Crystal record: EuPtGa (Pnma)

The starting structure is Materials Project mp-1102975.

VASP relaxed the atoms and the lattice in PBE+U, with PBE PAW potentials (Ga_d, Eu, Pt), a 520 eV cutoff, Gaussian smearing of 0.1 eV, U = 6 eV on Eu f and 4×6×4 k-points along the computed cell's own vectors. The spins are collinear and spin–orbit coupling is left out, so no moment has an orbital part. An atom's moment is the part within a sphere round it, so the atoms' moments needn't add up to the cell's. In a test, a search of spin orders like the one below ended with antiparallel spins for three in four known antiferromagnets, and with parallel ones for seven in eight ferromagnets.

Computing times, on virtual CPUs of a shared Intel Xeon server
Method | k-points | Work | Runs | Total CPU time
PBE+U (VASP) | 4×6×4 | 1 cell of 12 atoms, relaxed | 6 | 50 h
A total includes any relaxation, mostly from another method's geometry, and further runs for band edges, spin states, other properties or references, whose cells and meshes can differ.

The PBE+U formation energy is against the pure elements, each relaxed by the same method, and has no fitted corrections. In a test on known compounds, such values lay typically 0.05 eV per atom from measured enthalpies, and over 0.18 in one case of ten. It doesn't show whether the crystal is stable against other compounds.

The crystal is orthorhombic, Pnma (No. 62), with a = 7.352 Å, b = 4.533 Å, c = 7.863 Å. These and the sites are of the conventional cell, and the computed one has 12 atoms.

Element | Site | Position | Spin moment in PBE+U (μB)
Ga | 4c | 0.3398, 1/4, 0.4259 | 0.02
Eu | 4c | 0.0160, 3/4, 0.3132 | 6.73
Pt | 4c | 0.2033, 1/4, 0.1058 | −0.01

Net spin moment of the 12-atom cell: PBE+U gives 28.80 μB
Formation energy: PBE+U gives −0.847 eV/atom
Volume: PBE+U gives 21.84 Å³ per atom

In PBE+U the state given has parallel spins, and no gap or one of under 0.1 eV. Its spins started with sizes of 7 μB on Eu. The crystal was first relaxed from a start with parallel spins, and two other patterns of signs were then tried at that geometry. The first state is the one given. The nearest other had antiparallel spins that cancel, and lay 6 meV per atom of Eu above it. So small a difference leaves the true order open. The relaxation kept the symmetry of the atoms and their starting spins. Any distortions of under 0.02 Å were then averaged out.